Relaxed structures: Sr2CaNbO6

One point defect at a time was put into Sr2CaNbO6: O vacancy (site 2 of 3); Sr-on-Ca antisite. The perfect cell has 40 atoms. Its lattice was held, and the atoms relaxed.

Sr2CaNbO6 (P21/c), relaxed in r2SCAN+D3(BJ)-ATM:
{"group": "P2_1/c", "cell": {"a": 5.79, "b": 5.953, "c": 10.063, "beta": 124.96}, "sites": [["Ca", "2a", 0, 0, 0], ["Nb", "2d", 0.5, 0, 0.5], ["O", "4e", 0.1822, 0.19, 0.4569], ["O", "4e", 0.2601, 0.7287, 0.4466], ["O", "4e", 0.3606, 0.0338, 0.2691], ["Sr", "4e", 0.2348, 0.0472, 0.7476]]}

A neutral O vacancy (site 2 of 3) in Sr2CaNbO6 (P21/c), 40-atom cell, relaxed in r2SCAN:
39
Lattice="5.8035 -5.9704 -0.0065 -5.8035 -5.9704 0.0065 5.7702 0 -8.276" pbc="T T T"
Nb 8.787 -8.731 -8.16
Ca 11.502 -5.986 -8.232
O 4.498 -10.031 -7.998
O 3.907 -7.282 -7.976
O 4.36 -4.136 -7.896
O 9.723 -7.215 -7.665
O 2.175 -3.466 -6.526
O 2.472 -9.056 -6.343
Sr 5.634 -8.659 -6.243
Sr 5.846 -2.749 -6.161
O 0.543 -6.188 -6.07
Sr 3.032 -5.807 -6.101
Sr 8.693 -5.557 -6.075
O 6.238 -6.146 -6.039
O 4.72 -10.314 -4.554
O 4.722 -4.329 -4.539
O 4.182 -1.137 -4.469
O 4.188 -7.07 -4.311
Ca 2.84 -3.014 -4.286
Nb 0.013 -5.958 -4.193
Nb 5.822 -5.96 -4.096
Ca 2.916 -8.948 -4.044
O 1.644 -10.83 -3.811
O 1.087 -7.604 -3.772
O 1.589 -4.843 -3.791
O 1.078 -1.636 -3.756
Sr -0.107 -9.084 -2.184
Sr -2.881 -6.37 -2.246
Sr 2.865 -6.124 -2.167
O -0.466 -5.846 -2.238
O 5.402 -5.681 -2.16
Sr 0.12 -3.304 -2.098
O 3.279 -2.859 -1.993
O 3.356 -8.872 -1.787
O 1.809 -4.615 -0.369
O 1.252 -8.007 -0.335
O 1.268 -1.832 -0.346
Ca 0.003 -5.989 -0.01
Nb 2.884 -2.976 -0.031

A neutral O vacancy (site 2 of 3) in Sr2CaNbO6 (P21/c), 40-atom cell, relaxed in PBEsol:
39
Lattice="5.7644 -5.9404 -0.0065 -5.7644 -5.9404 0.0065 5.7314 0 -8.2228" pbc="T T T"
Ca 11.421 -5.958 -8.177
Nb 8.733 -8.681 -8.105
O 4.479 -9.978 -7.947
O 3.887 -7.247 -7.905
O 4.332 -4.121 -7.838
O 9.666 -7.177 -7.575
O 2.141 -3.458 -6.487
O 2.434 -9.03 -6.299
Sr 5.593 -8.605 -6.213
Sr 3.013 -5.766 -6.069
Sr 5.801 -2.726 -6.121
O 0.555 -6.176 -6.031
O 6.216 -6.123 -6.004
Sr 8.636 -5.527 -6.023
O 4.69 -10.255 -4.553
O 4.694 -4.298 -4.525
O 4.141 -1.127 -4.436
O 4.148 -7.031 -4.301
Ca 2.818 -3 -4.267
Nb 0.009 -5.926 -4.163
Nb 5.778 -5.927 -4.071
Ca 2.899 -8.905 -4.015
O 1.643 -10.78 -3.764
O 1.586 -4.819 -3.76
O 1.078 -7.571 -3.728
O 1.066 -1.636 -3.722
Sr -0.111 -9.054 -2.17
Sr -2.866 -6.359 -2.231
Sr 2.841 -6.109 -2.163
O -0.483 -5.795 -2.221
O 5.342 -5.647 -2.144
Sr 0.131 -3.292 -2.08
O 3.265 -2.84 -1.989
O 3.37 -8.786 -1.78
O 1.796 -4.597 -0.392
O 1.261 -1.815 -0.357
O 1.242 -7.967 -0.348
Ca 0.006 -5.961 -0.013
Nb 2.865 -2.967 -0.028

A neutral O vacancy (site 2 of 3) in Sr2CaNbO6 (P21/c), 40-atom cell, relaxed in r2SCAN+D3(BJ)-ATM:
39
Lattice="5.79 -5.9531 -0.0067 -5.79 -5.9531 0.0067 5.7571 0 -8.2531" pbc="T T T"
Ca 11.482 -5.963 -8.207
Nb 8.764 -8.71 -8.136
O 4.494 -9.997 -7.979
O 3.895 -7.252 -7.962
O 4.357 -4.124 -7.864
O 9.702 -7.191 -7.65
O 2.161 -3.465 -6.511
O 2.473 -9.021 -6.322
Sr 5.617 -8.629 -6.223
O 0.548 -6.174 -6.054
Sr 3.027 -5.795 -6.084
Sr 8.672 -5.54 -6.064
Sr 5.835 -2.744 -6.148
O 6.223 -6.128 -6.025
O 4.711 -10.28 -4.543
O 4.71 -4.314 -4.529
O 4.17 -1.134 -4.462
O 4.177 -7.053 -4.293
Ca 2.833 -3.005 -4.278
Nb 0.013 -5.941 -4.182
Nb 5.807 -5.939 -4.082
Ca 2.909 -8.924 -4.033
O 1.643 -10.799 -3.802
O 1.087 -7.584 -3.758
O 1.589 -4.829 -3.777
O 1.075 -1.635 -3.749
Sr -0.106 -9.054 -2.173
Sr -2.876 -6.345 -2.233
Sr 2.858 -6.11 -2.154
O -0.466 -5.83 -2.23
O 5.391 -5.662 -2.15
Sr 0.117 -3.293 -2.094
O 3.269 -2.852 -1.993
O 3.341 -8.873 -1.782
O 1.807 -4.605 -0.362
O 1.249 -7.976 -0.336
O 1.261 -1.826 -0.349
Ca 0.004 -5.97 -0.01
Nb 2.878 -2.966 -0.034

A neutral Sr-on-Ca antisite in Sr2CaNbO6 (P21/c), 40-atom cell, relaxed in r2SCAN:
40
Lattice="5.8035 -5.9704 -0.0065 -5.8035 -5.9704 0.0065 5.7702 0 -8.276" pbc="T T T"
Nb 2.886 -8.959 -8.241
Ca -0.025 -5.986 -8.228
O 4.467 -10.09 -7.917
O 4.434 -4.157 -7.922
O 3.953 -7.364 -7.785
O 9.768 -7.348 -7.8
O 2.202 -9.275 -6.437
Sr 5.788 -8.646 -6.274
O 2.43 -3.125 -6.348
Sr 5.607 -2.732 -6.256
Sr 8.73 -5.735 -6.215
Sr 2.961 -5.622 -6.22
O 6.282 -6.132 -6.05
O 0.574 -6.294 -6.005
O 4.763 -10.332 -4.729
O 4.119 -6.948 -4.488
O 4.754 -4.284 -4.481
O 4.167 -1.105 -4.478
Sr 2.868 -8.937 -4.16
Nb -0.037 -5.962 -4.147
Nb 5.79 -5.978 -4.147
Ca 2.883 -2.97 -4.123
O 1.565 -4.817 -3.806
O 1.004 -1.663 -3.758
O 1.575 -10.872 -3.69
O 0.998 -7.533 -3.505
O 5.295 -5.82 -2.198
O -0.604 -5.676 -2.242
Sr 2.842 -6.197 -2.114
Sr 0.005 -9.292 -2.018
Sr -3.011 -6.287 -2.042
Sr 0.128 -3.253 -2.022
O 3.519 -8.666 -1.858
O 3.378 -2.813 -1.905
O 1.806 -4.61 -0.482
O -3.986 -4.602 -0.397
O 1.336 -1.825 -0.374
O 1.282 -7.849 -0.331
Nb 2.882 -8.943 -0.052
Ca -0.011 -5.973 -0.025

A neutral Sr-on-Ca antisite in Sr2CaNbO6 (P21/c), 40-atom cell, relaxed in PBEsol:
40
Lattice="5.7644 -5.9404 -0.0065 -5.7644 -5.9404 0.0065 5.7314 0 -8.2228" pbc="T T T"
Nb 2.867 -8.914 -8.191
Ca -0.023 -5.958 -8.175
O 4.445 -10.042 -7.858
O 4.411 -4.138 -7.864
O 3.929 -7.324 -7.713
O 9.704 -7.308 -7.738
O 2.174 -9.238 -6.39
O 2.398 -3.123 -6.306
Sr 5.747 -8.6 -6.24
Sr 8.679 -5.697 -6.181
Sr 2.947 -5.585 -6.178
Sr 5.566 -2.712 -6.22
O 0.588 -6.273 -5.969
O 6.258 -6.119 -6.013
O 4.725 -10.275 -4.713
O 4.078 -6.907 -4.456
O 4.716 -4.262 -4.478
O 4.132 -1.1 -4.463
Sr 2.848 -8.889 -4.135
Nb -0.036 -5.93 -4.123
Nb 5.751 -5.947 -4.119
Ca 2.864 -2.954 -4.097
O 1.557 -4.788 -3.769
O 1.559 -10.802 -3.651
O 1.002 -1.654 -3.71
O 0.992 -7.497 -3.464
O 5.244 -5.777 -2.179
O -0.615 -5.643 -2.226
Sr 2.818 -6.172 -2.103
Sr 0.012 -9.253 -2.003
Sr -2.997 -6.26 -2.036
Sr 0.132 -3.246 -2.007
O 3.509 -8.613 -1.853
O 3.374 -2.787 -1.895
O 1.796 -4.592 -0.487
O -3.956 -4.589 -0.41
O 1.322 -1.817 -0.382
O 1.263 -7.815 -0.334
Nb 2.864 -8.899 -0.05
Ca -0.011 -5.946 -0.026

A neutral Sr-on-Ca antisite in Sr2CaNbO6 (P21/c), 40-atom cell, relaxed in r2SCAN+D3(BJ)-ATM:
40
Lattice="5.79 -5.9531 -0.0067 -5.79 -5.9531 0.0067 5.7571 0 -8.2531" pbc="T T T"
Nb 2.881 -8.933 -8.214
Ca -0.024 -5.967 -8.203
O 4.462 -10.059 -7.892
O 4.427 -4.143 -7.901
O 3.943 -7.336 -7.768
O 9.744 -7.32 -7.782
O 2.195 -9.247 -6.414
Sr 5.774 -8.617 -6.252
O 2.425 -3.112 -6.331
Sr 8.709 -5.718 -6.195
Sr 2.955 -5.605 -6.203
Sr 5.594 -2.724 -6.237
O 0.577 -6.278 -5.991
O 6.268 -6.11 -6.038
O 4.749 -10.303 -4.721
O 4.11 -6.932 -4.483
O 4.743 -4.27 -4.467
O 4.156 -1.105 -4.465
Sr 2.861 -8.912 -4.145
Nb 5.775 -5.959 -4.134
Nb -0.035 -5.944 -4.135
Ca 2.877 -2.963 -4.113
O 1.566 -4.804 -3.797
O 1.002 -1.664 -3.753
O 1.576 -10.845 -3.68
O 0.993 -7.515 -3.493
O 5.282 -5.808 -2.189
O -0.604 -5.657 -2.235
Sr 2.835 -6.178 -2.103
Sr 0.003 -9.266 -2.012
Sr -3.002 -6.271 -2.034
Sr 0.13 -3.241 -2.016
O 3.516 -8.639 -1.856
O 3.365 -2.813 -1.902
O 1.802 -4.599 -0.475
O -3.976 -4.592 -0.398
O 1.33 -1.819 -0.371
O 1.276 -7.825 -0.335
Nb 2.873 -8.918 -0.053
Ca -0.011 -5.955 -0.027
